Crystal record: AlGaSe5 (I-4)

This crystal was built from Ga2Te5 (I4/m) by replacing 50% of the Ga by Al in an ordered pattern, then replacing Te by Se.

Method
Structure relaxed by r2SCAN in our DFT code. Relaxed separately: the hybrid HSE06 (our DFT code) and PBEsol (our DFT code).

Computing times, on virtual CPUs of a shared AMD EPYC server
Method | k-points | One run
r2SCAN (our DFT code) | 5×5×5 | 46 s on 1 CPU
PBEsol (our DFT code) | 5×5×5 | 25 s on 1 CPU
rSCAN (GPAW) | 5×5×5 | not given
TM (VASP) | 5×5×5 | not given
DD-PBE0 (our DFT code) | 3×3×3 | 46 s on 1 CPU
HSE06 (our DFT code) | 3×3×3 | 58 s on 1 CPU
One run is the wall time to compute the 7-atom cell from scratch, at fixed geometry with those k-points, plus any analysis of its bands, orbitals and charges, which differs between methods. One run of DD-PBE0 (our DFT code) leaves out the run for its permittivity. Semilocal runs correct the energies, forces and stresses of HSE06 (our DFT code) for a coarse k-mesh, and a single run's time leaves them out.

The HSE06 k-mesh is coarse, which can put its gap about 0.05 eV off.

Structure
The crystal is tetragonal (I-4). Its primitive cell in JSON:
{"lattice_angstrom": [[-3.7114, 3.7114, 3.2122], [3.7114, -3.7114, 3.2122], [3.7114, 3.7114, -3.2122]], "species": ["Al", "Ga", "Se", "Se", "Se", "Se", "Se"], "fractional": [[0.75, 0.25, 0.5], [0.25, 0.75, 0.5], [0.0, 0.0, 0.0], [0.3209, 0.1668, 0.4855], [0.6813, 0.8355, 0.5145], [0.1645, 0.6791, 0.8459], [0.8332, 0.3187, 0.1541]]}

Al has 4 Se at 2.42 Å; Ga has 4 Se at 2.43 Å.

Properties
Property | r2SCAN | HSE06 | PBEsol
Band gap (eV) | 1.95 | 2.45 | 1.62
Formation energy (eV/atom) | −0.559 | −0.542 | −0.472
Volume per atom (Å³) | 25.28 | 25.38 | 23.75
Mean static permittivity | 23.9 | n/a | 20.7
Bulk modulus (GPa) | n/a | 20 | 26
Harmonic-mean electron mass (m_e) | n/a | n/a | 0.208

In r2SCAN the gap is indirect; the valence edge is mainly Se p; the conduction edge is mainly Se p.

Stability
At 0 K, r2SCAN finds no imaginary vibration at the zone centre, though the machine-learned potential MACE-MPA-0 finds it unstable, with imaginary vibration at the zone centre (down to 42i cm⁻¹).